Relaxed structures: MgCdZnS3

One point defect at a time was put into MgCdZnS3: S vacancy (next to 1 Cd, 2 Mg and 1 Zn); Cd vacancy; Mg-on-Cd antisite. The perfect cell has 36 atoms. Its lattice was held, and the atoms relaxed.

MgCdZnS3 (Cm), relaxed in SG4 (VASP):
{"group": "Cm", "cell": {"a": 13.152, "b": 3.952, "c": 5.62, "beta": 115.26}, "sites": [["Cd", "2a", 0.1688, 0.5, 0.6718], ["Mg", "2a", 0.4969, 0.5, 0.9958], ["S", "2a", 0.1712, 0, 0.3973], ["S", "2a", 0.3379, 0.5, 0.1116], ["S", "2a", 0.4908, 0, 0.7386], ["Zn", "2a", 0.3345, 0, 0.3348]]}

MgCdZnS3 (Cm), relaxed in r2SCAN+rVV10 (our DFT code):
{"group": "Cm", "cell": {"a": 13.185, "b": 3.958, "c": 5.636, "beta": 115.25}, "sites": [["Cd", "2a", 0.1688, 0.5, 0.6722], ["Mg", "2a", 0.497, 0.5, 0.9958], ["S", "2a", 0.1708, 0, 0.3959], ["S", "2a", 0.3384, 0.5, 0.1114], ["S", "2a", 0.4905, 0, 0.7396], ["Zn", "2a", 0.3345, 0, 0.335]]}

A neutral S vacancy (next to 1 Cd, 2 Mg and 1 Zn) in MgCdZnS3 (Cm), 36-atom cell, relaxed in r2SCAN (our DFT code):
35
Lattice="-6.6204 5.9595 0.0087 6.6204 5.9595 -0.0087 4.8283 0 -10.2328" pbc="T T T"
Mg 4.898 3.973 -10.201
Mg 11.396 5.976 -10.202
Mg 4.776 7.929 -10.194
S 4.124 1.997 -8.959
S 4.124 5.949 -8.959
Zn 1.812 2.043 -8.477
Zn 1.812 5.903 -8.477
Zn 2.111 9.932 -8.427
Cd 4.947 9.932 -7.443
S 1.115 3.973 -7.343
S 8.005 5.957 -7.335
S 1.384 7.949 -7.326
Cd 5.498 5.976 -6.778
Cd -1.122 7.929 -6.769
S -1.777 5.861 -5.475
S 4.843 8.045 -5.483
S 4.771 3.973 -5.39
Mg 2.295 3.973 -5.18
Mg -4.183 5.967 -5.098
Mg 2.437 7.939 -5.107
S 1.716 1.988 -3.865
S 1.716 5.958 -3.865
S 1.708 9.932 -3.873
Zn -0.592 2.022 -3.457
Zn -0.592 5.924 -3.457
Zn -0.595 9.932 -3.401
S -1.058 3.973 -2.176
S 5.533 5.965 -2.197
S -1.087 7.941 -2.188
Cd -3.566 3.973 -1.7
Cd 3.031 5.957 -1.693
Cd -3.59 7.948 -1.684
S 2.364 7.959 -0.255
S 2.553 3.973 -0.178
S -4.256 5.946 -0.246

A neutral S vacancy (next to 1 Cd, 2 Mg and 1 Zn) in MgCdZnS3 (Cm), 36-atom cell, relaxed in PBEsol (our DFT code):
35
Lattice="-6.5819 5.9266 0.0082 6.5819 5.9266 -0.0082 4.7994 0 -10.1731" pbc="T T T"
Mg 4.877 3.951 -10.148
Mg 11.309 5.902 -10.117
Mg 4.728 7.926 -10.109
S 4.096 1.984 -8.898
S 4.096 5.918 -8.898
Zn 1.798 2.03 -8.436
Zn 1.798 5.872 -8.436
Zn 2.124 9.878 -8.381
Cd 4.937 9.878 -7.369
S 1.086 3.951 -7.315
S 7.955 5.922 -7.305
S 1.373 7.907 -7.297
Cd 5.47 5.937 -6.749
Cd -1.112 7.892 -6.741
S -1.75 5.83 -5.458
S 4.832 7.999 -5.466
S 4.755 3.951 -5.369
Mg 2.28 3.951 -5.155
Mg -4.156 5.935 -5.07
Mg 2.426 7.894 -5.078
S 1.704 1.979 -3.827
S 1.704 5.923 -3.827
S 1.694 9.878 -3.837
Zn -0.592 2.007 -3.431
Zn 5.984 3.951 -3.387
Zn -0.592 5.895 -3.431
S -1.068 3.951 -2.173
S 5.493 5.933 -2.19
S -1.089 7.895 -2.182
Cd -3.552 3.951 -1.684
Cd 3.013 5.926 -1.678
Cd -3.569 7.902 -1.67
S 2.35 7.915 -0.258
S 2.561 3.951 -0.179
S -4.232 5.913 -0.25

A neutral S vacancy (next to 1 Cd, 2 Mg and 1 Zn) in MgCdZnS3 (Cm), 36-atom cell, relaxed in r2SCAN+rVV10 (our DFT code):
35
Lattice="-6.5972 5.9375 0.0087 6.5972 5.9375 -0.0087 4.8114 0 -10.1938" pbc="T T T"
Mg 4.888 3.958 -10.161
Mg 11.341 5.934 -10.151
Mg 4.744 7.92 -10.142
S 4.107 1.99 -8.925
S 4.107 5.927 -8.925
Zn 1.802 2.035 -8.445
Zn 1.802 5.882 -8.445
Zn 2.147 9.896 -8.407
Cd 4.937 9.896 -7.408
S 1.096 3.958 -7.315
S 7.984 5.929 -7.313
S 1.387 7.925 -7.305
Cd 5.488 5.949 -6.758
Cd -1.109 7.905 -6.749
S -1.765 5.837 -5.46
S 4.832 8.017 -5.469
S 4.751 3.958 -5.372
Mg 2.282 3.958 -5.162
Mg -4.166 5.944 -5.081
Mg 2.432 7.91 -5.09
S 1.709 1.979 -3.851
S 1.709 5.938 -3.851
S 1.7 9.896 -3.858
Zn -0.592 2.013 -3.44
Zn -0.592 5.904 -3.44
Zn -0.598 9.896 -3.387
S -1.054 3.958 -2.166
S 5.511 5.944 -2.188
S -1.086 7.91 -2.179
Cd -3.553 3.958 -1.692
Cd 3.015 5.938 -1.685
Cd -3.582 7.917 -1.677
S 2.346 7.932 -0.25
S 2.552 3.958 -0.173
S -4.251 5.922 -0.242

A neutral Cd vacancy in MgCdZnS3 (Cm), 36-atom cell, spin-polarized, relaxed in r2SCAN (our DFT code):
35
Lattice="-6.6204 5.9595 0.0087 6.6204 5.9595 -0.0087 4.8283 0 -10.2328" pbc="T T T"
S 4.136 2.006 -9.003
S 4.108 5.959 -8.991
S 4.136 9.913 -9.003
Zn 8.454 3.996 -8.552
Zn 8.454 7.923 -8.552
Zn 1.817 5.959 -8.532
S 1.321 3.967 -7.351
S 1.321 7.952 -7.351
S 7.957 5.959 -7.317
Cd -1.167 3.98 -6.825
Cd 5.457 5.959 -6.831
Cd -1.167 7.939 -6.825
S 4.8 3.964 -5.407
S -1.824 5.959 -5.389
S 4.8 7.955 -5.407
Mg 2.369 3.987 -5.102
Mg 8.991 5.959 -5.099
Mg 2.369 7.932 -5.102
S 1.693 1.988 -3.853
S 1.686 5.959 -3.91
S 1.693 9.931 -3.853
Zn -0.614 2.002 -3.405
Zn -0.552 5.959 -3.417
Zn -0.614 9.917 -3.405
S 5.588 5.959 -2.264
S -1.106 3.98 -2.219
S -1.106 7.938 -2.219
Cd 3.035 2.072 -1.681
Cd 3.035 9.847 -1.681
S 2.428 4.075 -0.283
S -4.234 5.959 -0.297
S 2.428 7.844 -0.283
Mg -0.002 4.003 -0.026
Mg 6.552 5.959 -0.01
Mg -0.002 7.916 -0.026

A neutral Cd vacancy in MgCdZnS3 (Cm), 36-atom cell, spin-polarized, relaxed in PBEsol (our DFT code):
35
Lattice="-6.5819 5.9266 0.0082 6.5819 5.9266 -0.0082 4.7994 0 -10.1731" pbc="T T T"
S 4.111 1.994 -8.937
S 4.086 5.927 -8.927
S 4.111 9.859 -8.937
Zn 8.398 3.971 -8.517
Zn 1.805 5.927 -8.486
Zn 8.398 7.882 -8.517
S 1.308 3.946 -7.316
S 7.904 5.927 -7.288
S 1.308 7.907 -7.316
Cd -1.157 3.954 -6.787
Cd 5.428 5.927 -6.791
Cd -1.157 7.899 -6.787
S 4.79 3.943 -5.379
S -1.794 5.927 -5.366
S 4.79 7.91 -5.379
Mg 2.356 3.969 -5.065
Mg 8.939 5.927 -5.067
Mg 2.356 7.884 -5.065
S 1.681 1.978 -3.811
S 1.688 5.927 -3.837
S 1.681 9.875 -3.811
Zn 5.967 3.972 -3.373
Zn -0.548 5.927 -3.391
Zn 5.967 7.881 -3.373
S -1.109 3.953 -2.219
S 5.461 5.927 -2.242
S -1.109 7.9 -2.219
Cd 3.017 2.065 -1.661
Cd 3.017 9.788 -1.661
S 2.436 4.078 -0.31
S -4.198 5.927 -0.302
S 2.436 7.775 -0.31
Mg 0.013 3.978 -0.032
Mg 6.5 5.927 -0.043
Mg 0.013 7.875 -0.032

A neutral Cd vacancy in MgCdZnS3 (Cm), 36-atom cell, spin-polarized, relaxed in r2SCAN+rVV10 (our DFT code):
35
Lattice="-6.5972 5.9375 0.0087 6.5972 5.9375 -0.0087 4.8114 0 -10.1938" pbc="T T T"
S 4.127 2.004 -8.975
S 4.093 5.938 -8.957
S 4.127 9.871 -8.975
Zn 8.426 3.984 -8.525
Zn 1.807 5.938 -8.502
Zn 8.426 7.891 -8.525
S 1.318 3.949 -7.326
S 7.936 5.938 -7.286
S 1.318 7.926 -7.326
Cd -1.161 3.966 -6.802
Cd 5.442 5.938 -6.806
Cd -1.161 7.91 -6.802
S 4.776 3.948 -5.389
S -1.809 5.938 -5.363
S 4.776 7.927 -5.389
Mg 2.351 3.98 -5.076
Mg 8.966 5.938 -5.073
Mg 2.351 7.895 -5.076
S 1.676 1.979 -3.834
S 1.709 5.938 -3.844
S 1.676 9.896 -3.834
Zn 5.972 3.944 -3.399
Zn -0.534 5.938 -3.398
Zn 5.972 7.931 -3.399
S 5.528 5.938 -2.254
S -1.105 3.967 -2.21
S -1.105 7.908 -2.21
Cd 3.021 2.075 -1.671
Cd 3.021 9.8 -1.671
S 2.437 4.104 -0.302
S -4.224 5.938 -0.302
S 2.437 7.771 -0.302
Mg 0.012 3.995 -0.031
Mg 6.521 5.938 -0.017
Mg 0.012 7.88 -0.031

A neutral Mg-on-Cd antisite in MgCdZnS3 (Cm), 36-atom cell, relaxed in r2SCAN (our DFT code):
36
Lattice="-6.6204 5.9595 0.0087 6.6204 5.9595 -0.0087 4.8283 0 -10.2328" pbc="T T T"
S 4.132 1.992 -9.003
S 4.125 5.959 -8.999
S 4.132 9.927 -9.003
Zn 1.835 1.982 -8.54
Zn 1.831 5.959 -8.529
Zn 1.835 9.937 -8.54
S 1.325 3.969 -7.342
S 7.95 5.959 -7.346
S 1.325 7.95 -7.342
Cd -1.165 3.972 -6.82
Cd 5.458 5.959 -6.828
Cd -1.165 7.947 -6.82
S 4.798 3.973 -5.398
S -1.798 5.959 -5.38
S 4.798 7.946 -5.398
Mg 2.367 3.979 -5.115
Mg 9.007 5.959 -5.131
Mg 2.367 7.94 -5.115
S 1.691 1.982 -3.877
S 1.691 9.937 -3.877
S 1.748 5.959 -3.811
Zn 6.019 3.986 -3.406
Zn -0.563 5.959 -3.395
Zn 6.019 7.933 -3.406
S -1.093 3.972 -2.217
S 5.449 5.959 -2.213
S -1.093 7.947 -2.217
Cd -3.584 3.961 -1.703
Mg 3.035 5.959 -1.704
Cd -3.584 7.958 -1.703
S 2.419 4.035 -0.324
S -4.233 5.959 -0.281
S 2.419 7.884 -0.324
Mg -0.014 3.978 -0.015
Mg 6.575 5.959 -0.031
Mg -0.014 7.941 -0.015

A neutral Mg-on-Cd antisite in MgCdZnS3 (Cm), 36-atom cell, relaxed in PBEsol (our DFT code):
36
Lattice="-6.5819 5.9266 0.0082 6.5819 5.9266 -0.0082 4.7994 0 -10.1731" pbc="T T T"
S 4.102 1.978 -8.934
S 4.097 5.927 -8.93
S 4.102 9.875 -8.934
Zn 1.818 1.971 -8.487
Zn 1.817 5.927 -8.479
Zn 1.818 9.882 -8.487
S 1.307 3.947 -7.309
S 7.892 5.927 -7.31
S 1.307 7.906 -7.309
Cd -1.158 3.95 -6.779
Cd 5.426 5.927 -6.786
Cd -1.158 7.903 -6.779
S 4.783 3.951 -5.372
S -1.778 5.927 -5.357
S 4.783 7.902 -5.372
Mg 2.354 3.957 -5.091
Mg 8.954 5.927 -5.101
Mg 2.354 7.896 -5.091
S 1.683 1.973 -3.841
S 1.728 5.927 -3.787
S 1.683 9.88 -3.841
Zn 5.985 3.961 -3.386
Zn -0.565 5.927 -3.376
Zn 5.985 7.892 -3.386
S -1.096 3.95 -2.213
S 5.427 5.927 -2.212
S -1.096 7.903 -2.213
Cd -3.562 3.937 -1.692
Mg 3.023 5.927 -1.697
Cd -3.562 7.916 -1.692
S 2.411 4.004 -0.321
S -4.192 5.927 -0.288
S 2.411 7.849 -0.321
Mg -0.018 3.954 -0.013
Mg 6.543 5.927 -0.029
Mg -0.018 7.899 -0.013

A neutral Mg-on-Cd antisite in MgCdZnS3 (Cm), 36-atom cell, relaxed in SG4 (VASP):
36
Lattice="-6.5791 5.9278 0.0073 6.5791 5.9278 -0.0073 4.796 0 -10.1655" pbc="T T T"
S 4.101 1.98 -8.936
S 4.095 5.928 -8.933
S 4.101 9.876 -8.936
Zn 1.819 1.971 -8.48
Zn 1.816 5.928 -8.472
Zn 1.819 9.885 -8.48
S 1.311 3.948 -7.301
S 7.894 5.928 -7.301
S 1.311 7.908 -7.301
Cd -1.159 3.951 -6.776
Cd 5.422 5.928 -6.783
Cd -1.159 7.905 -6.776
S 4.773 3.952 -5.364
S 4.773 7.904 -5.364
S -1.782 5.928 -5.348
Mg 2.35 3.959 -5.084
Mg 8.95 5.928 -5.095
Mg 2.35 7.897 -5.084
S 1.68 1.973 -3.845
S 1.733 5.928 -3.783
S 1.68 9.883 -3.845
Zn 5.98 3.964 -3.382
Zn -0.56 5.928 -3.371
Zn 5.98 7.892 -3.382
S -1.091 3.95 -2.21
S 5.421 5.928 -2.206
S -1.091 7.905 -2.21
Cd -3.562 3.937 -1.692
Mg 3.02 5.928 -1.693
Cd -3.562 7.918 -1.692
S 2.407 4.01 -0.318
S -4.198 5.928 -0.284
S 2.407 7.845 -0.318
Mg -0.016 3.956 -0.015
Mg 6.537 5.928 -0.03
Mg -0.016 7.9 -0.015

A neutral Mg-on-Cd antisite in MgCdZnS3 (Cm), 36-atom cell, relaxed in r2SCAN+rVV10 (our DFT code):
36
Lattice="-6.5972 5.9375 0.0087 6.5972 5.9375 -0.0087 4.8114 0 -10.1938" pbc="T T T"
S 4.117 1.984 -8.968
S 4.11 5.938 -8.965
S 4.117 9.891 -8.968
Zn 1.827 1.975 -8.506
Zn 1.824 5.938 -8.495
Zn 1.827 9.9 -8.506
S 1.321 3.954 -7.315
S 7.923 5.938 -7.319
S 1.321 7.921 -7.315
Cd -1.159 3.957 -6.795
Cd 5.44 5.938 -6.803
Cd -1.159 7.918 -6.795
S 4.781 3.958 -5.377
S -1.792 5.938 -5.359
S 4.781 7.917 -5.377
Mg 2.358 3.965 -5.096
Mg 8.976 5.938 -5.112
Mg 2.358 7.91 -5.096
S 1.684 1.974 -3.863
S 1.684 9.901 -3.863
S 1.741 5.938 -3.796
Zn 5.997 3.971 -3.392
Zn -0.561 5.938 -3.381
Zn 5.997 7.904 -3.392
S -1.089 3.957 -2.209
S 5.43 5.938 -2.205
S -1.089 7.918 -2.209
Cd -3.57 3.947 -1.698
Mg 3.025 5.938 -1.698
Cd -3.57 7.928 -1.698
S 2.411 4.019 -0.322
S -4.218 5.938 -0.28
S 2.411 7.856 -0.322
Mg -0.013 3.963 -0.015
Mg 6.552 5.938 -0.031
Mg -0.013 7.912 -0.015
